Relaxed structures: Ni5AgCu4Sn2

In Ni5AgCu4Sn2, every Sn atom was replaced by Al, In, Sb or Bi. Each began in the structure of Ni5AgCu4Sn2, and the atoms and the lattice relaxed within its symmetry.

Ni5AgCu4Sn2 (Cm), unstable to distortion according to a learned potential, relaxed in PBEsol:
{"group": "Cm", "cell": {"a": 13.983, "b": 4.29, "c": 5.546, "beta": 113.08}, "sites": [["Ag", "2a", 0.4973, 0.5, 0.9993], ["Cu", "2a", 0.1629, 0.5, 0.162], ["Cu", "2a", 0.1658, 0, 0.9226], ["Cu", "2a", 0.3384, 0, 0.8399], ["Cu", "2a", 0.4996, 0.5, 0.4977], ["Ni", "2a", 0.0012, 0.5, 0.2504], ["Ni", "2a", 0.0027, 0.5, 0.7535], ["Ni", "2a", 0.1695, 0, 0.4168], ["Ni", "2a", 0.3285, 0.5, 0.0799], ["Ni", "2a", 0.3302, 0.5, 0.5779], ["Sn", "2a", 0.1652, 0.5, 0.6581], ["Sn", "2a", 0.3387, 0, 0.3419]]}

Ni5AgCu4Sn2 (Cm), unstable to distortion according to a learned potential, relaxed in HSE06:
{"group": "Cm", "cell": {"a": 14.096, "b": 4.326, "c": 5.605, "beta": 113.08}, "sites": [["Ag", "2a", 0.4962, 0.5, 0.9991], ["Cu", "2a", 0.1616, 0.5, 0.1613], ["Cu", "2a", 0.1671, 0, 0.9237], ["Cu", "2a", 0.3393, 0, 0.8412], ["Cu", "2a", 0.4995, 0.5, 0.497], ["Ni", "2a", 0.0012, 0.5, 0.2541], ["Ni", "2a", 0.0041, 0.5, 0.751], ["Ni", "2a", 0.1726, 0, 0.4209], ["Ni", "2a", 0.325, 0.5, 0.0799], ["Ni", "2a", 0.3278, 0.5, 0.572], ["Sn", "2a", 0.1645, 0.5, 0.6539], ["Sn", "2a", 0.3411, 0, 0.3458]]}

Ni5AgCu4Al2 (Cm), relaxed in PBEsol:
{"group": "Cm", "cell": {"a": 12.947, "b": 3.697, "c": 6.85, "beta": 121.84}, "sites": [["Ag", "2a", 0.0015, 0, 0.9997], ["Al", "2a", 0.1679, 0.5, 0.6629], ["Al", "2a", 0.3292, 0, 0.3386], ["Cu", "2a", 0.1658, 0.5, 0.1671], ["Cu", "2a", 0.3319, 0.5, 0.0874], ["Cu", "2a", 0.335, 0, 0.8298], ["Cu", "2a", 0.4997, 0.5, 0.5021], ["Ni", "2a", 0.0021, 0.5, 0.7366], ["Ni", "2a", 0.1673, 0, 0.4265], ["Ni", "2a", 0.1719, 0, 0.9124], ["Ni", "2a", 0.3308, 0.5, 0.5738], ["Ni", "2a", 0.4969, 0, 0.2632]]}

Ni5AgCu4Al2 (Cm), relaxed in HSE06:
{"group": "Cm", "cell": {"a": 13.064, "b": 3.807, "c": 6.67, "beta": 120.55}, "sites": [["Ag", "2a", 0.4974, 0.5, 0.0003], ["Al", "2a", 0.1721, 0.5, 0.6577], ["Al", "2a", 0.3328, 0, 0.3407], ["Cu", "2a", 0.0005, 0, 0.4972], ["Cu", "2a", 0.1612, 0.5, 0.1683], ["Cu", "2a", 0.1689, 0, 0.912], ["Cu", "2a", 0.337, 0, 0.8352], ["Ni", "2a", 0.0052, 0.5, 0.7322], ["Ni", "2a", 0.1709, 0, 0.4296], ["Ni", "2a", 0.3252, 0.5, 0.0895], ["Ni", "2a", 0.3315, 0.5, 0.568], ["Ni", "2a", 0.4974, 0, 0.2695]]}

Ni5AgCu4In2 (Cm), unstable to distortion according to a learned potential, relaxed in PBEsol:
{"group": "Cm", "cell": {"a": 13.925, "b": 4.256, "c": 5.616, "beta": 113.66}, "sites": [["Ag", "2a", 0.4984, 0.5, 0.9996], ["Cu", "2a", 0.1651, 0, 0.9206], ["Cu", "2a", 0.1653, 0.5, 0.1657], ["Cu", "2a", 0.3358, 0, 0.8362], ["Cu", "2a", 0.4994, 0.5, 0.4976], ["In", "2a", 0.1657, 0.5, 0.6611], ["In", "2a", 0.3367, 0, 0.339], ["Ni", "2a", 0.0007, 0.5, 0.2463], ["Ni", "2a", 0.0015, 0.5, 0.7559], ["Ni", "2a", 0.167, 0, 0.4134], ["Ni", "2a", 0.3319, 0.5, 0.081], ["Ni", "2a", 0.3325, 0.5, 0.5835]]}

Ni5AgCu4In2 (Cm), unstable to distortion according to a learned potential, relaxed in HSE06:
{"group": "Cm", "cell": {"a": 14.033, "b": 4.287, "c": 5.711, "beta": 113.8}, "sites": [["Ag", "2a", 0.4974, 0.5, 0.9996], ["Cu", "2a", 0.1642, 0.5, 0.1654], ["Cu", "2a", 0.1656, 0, 0.9216], ["Cu", "2a", 0.337, 0, 0.8374], ["Cu", "2a", 0.4992, 0.5, 0.4967], ["In", "2a", 0.1658, 0.5, 0.658], ["In", "2a", 0.3381, 0, 0.3418], ["Ni", "2a", 0.0008, 0.5, 0.2503], ["Ni", "2a", 0.0029, 0.5, 0.7532], ["Ni", "2a", 0.1687, 0, 0.415], ["Ni", "2a", 0.3293, 0.5, 0.0809], ["Ni", "2a", 0.3311, 0.5, 0.5801]]}

Ni5AgCu4Sb2 (Cm), unstable to distortion according to a learned potential, relaxed in PBEsol:
{"group": "Cm", "cell": {"a": 13.968, "b": 4.256, "c": 5.641, "beta": 113.57}, "sites": [["Ag", "2a", 0.4955, 0.5, 0.9992], ["Cu", "2a", 0.1579, 0.5, 0.1589], ["Cu", "2a", 0.1661, 0, 0.9255], ["Cu", "2a", 0.3432, 0, 0.8443], ["Cu", "2a", 0.5, 0.5, 0.497], ["Ni", "2a", 0.0013, 0.5, 0.2581], ["Ni", "2a", 0.0051, 0.5, 0.7479], ["Ni", "2a", 0.1736, 0, 0.4215], ["Ni", "2a", 0.3231, 0.5, 0.0783], ["Ni", "2a", 0.3278, 0.5, 0.5701], ["Sb", "2a", 0.1657, 0.5, 0.6551], ["Sb", "2a", 0.3407, 0, 0.344]]}

Ni5AgCu4Sb2 (Cm), unstable to distortion according to a learned potential, relaxed in HSE06:
{"group": "Cm", "cell": {"a": 13.991, "b": 4.259, "c": 5.804, "beta": 114.27}, "sites": [["Ag", "2a", 0.4943, 0.5, 0.9996], ["Cu", "2a", 0.0002, 0, 0.4952], ["Cu", "2a", 0.1563, 0.5, 0.1612], ["Cu", "2a", 0.167, 0, 0.9257], ["Cu", "2a", 0.3436, 0, 0.8441], ["Ni", "2a", 0.0001, 0.5, 0.2626], ["Ni", "2a", 0.0082, 0.5, 0.7451], ["Ni", "2a", 0.1763, 0, 0.4257], ["Ni", "2a", 0.3185, 0.5, 0.0782], ["Ni", "2a", 0.3272, 0.5, 0.5643], ["Sb", "2a", 0.1662, 0.5, 0.6496], ["Sb", "2a", 0.3423, 0, 0.3487]]}

Ni5AgCu4Bi2 (Cm), unstable to distortion according to a learned potential, relaxed in HSE06:
{"group": "Cm", "cell": {"a": 14.271, "b": 4.336, "c": 5.861, "beta": 113.98}, "sites": [["Ag", "2a", 0.492, 0.5, 0.9995], ["Bi", "2a", 0.1678, 0.5, 0.6531], ["Bi", "2a", 0.3417, 0, 0.3463], ["Cu", "2a", 0.0006, 0, 0.495], ["Cu", "2a", 0.1587, 0, 0.9283], ["Cu", "2a", 0.1596, 0.5, 0.1618], ["Cu", "2a", 0.344, 0, 0.8436], ["Ni", "2a", 0.0021, 0.5, 0.2544], ["Ni", "2a", 0.0084, 0.5, 0.7566], ["Ni", "2a", 0.1689, 0, 0.4071], ["Ni", "2a", 0.3237, 0.5, 0.0795], ["Ni", "2a", 0.3325, 0.5, 0.5749]]}

Ni5AgCu4Bi2 (Cm), held on the lattice of Ni5AgCu4Sn2, relaxed in r2SCAN:
{"group": "Cm", "cell": {"a": 14.031, "b": 4.302, "c": 5.583, "beta": 113.16}, "sites": [["Ag", "2a", 0.4948, 0.5, 0.9993], ["Bi", "2a", 0.1677, 0.5, 0.6591], ["Bi", "2a", 0.3385, 0, 0.341], ["Cu", "2a", 0, 0, 0.4971], ["Cu", "2a", 0.1586, 0, 0.9237], ["Cu", "2a", 0.1619, 0.5, 0.1604], ["Cu", "2a", 0.3417, 0, 0.8423], ["Ni", "2a", 0.0023, 0.5, 0.2479], ["Ni", "2a", 0.0047, 0.5, 0.7592], ["Ni", "2a", 0.1651, 0, 0.4066], ["Ni", "2a", 0.3302, 0.5, 0.0812], ["Ni", "2a", 0.3346, 0.5, 0.5822]]}

Ni5AgCu4Bi2 (Cm), held on the lattice of Ni5AgCu4Sn2, relaxed in PBEsol:
{"group": "Cm", "cell": {"a": 13.983, "b": 4.29, "c": 5.546, "beta": 113.08}, "sites": [["Ag", "2a", 0.4952, 0.5, 0.9994], ["Bi", "2a", 0.1672, 0.5, 0.6592], ["Bi", "2a", 0.3385, 0, 0.3409], ["Cu", "2a", 0.1592, 0, 0.9238], ["Cu", "2a", 0.1625, 0.5, 0.161], ["Cu", "2a", 0.3407, 0, 0.8415], ["Cu", "2a", 0.5, 0.5, 0.4973], ["Ni", "2a", 0.0021, 0.5, 0.2464], ["Ni", "2a", 0.0043, 0.5, 0.76], ["Ni", "2a", 0.1653, 0, 0.4068], ["Ni", "2a", 0.3306, 0.5, 0.0809], ["Ni", "2a", 0.3345, 0.5, 0.5829]]}

Ni5AgCu4Bi2 (Cm), held on the lattice of Ni5AgCu4Sn2, relaxed in HSE06:
{"group": "Cm", "cell": {"a": 14.096, "b": 4.326, "c": 5.606, "beta": 113.09}, "sites": [["Ag", "2a", 0.4944, 0.5, 0.9998], ["Bi", "2a", 0.1669, 0.5, 0.6548], ["Bi", "2a", 0.3402, 0, 0.3445], ["Cu", "2a", 0.1604, 0, 0.9248], ["Cu", "2a", 0.1613, 0.5, 0.1606], ["Cu", "2a", 0.3413, 0, 0.8424], ["Cu", "2a", 0.4999, 0.5, 0.4964], ["Ni", "2a", 0.0017, 0.5, 0.2511], ["Ni", "2a", 0.0058, 0.5, 0.7566], ["Ni", "2a", 0.168, 0, 0.4103], ["Ni", "2a", 0.3269, 0.5, 0.0798], ["Ni", "2a", 0.3331, 0.5, 0.5788]]}
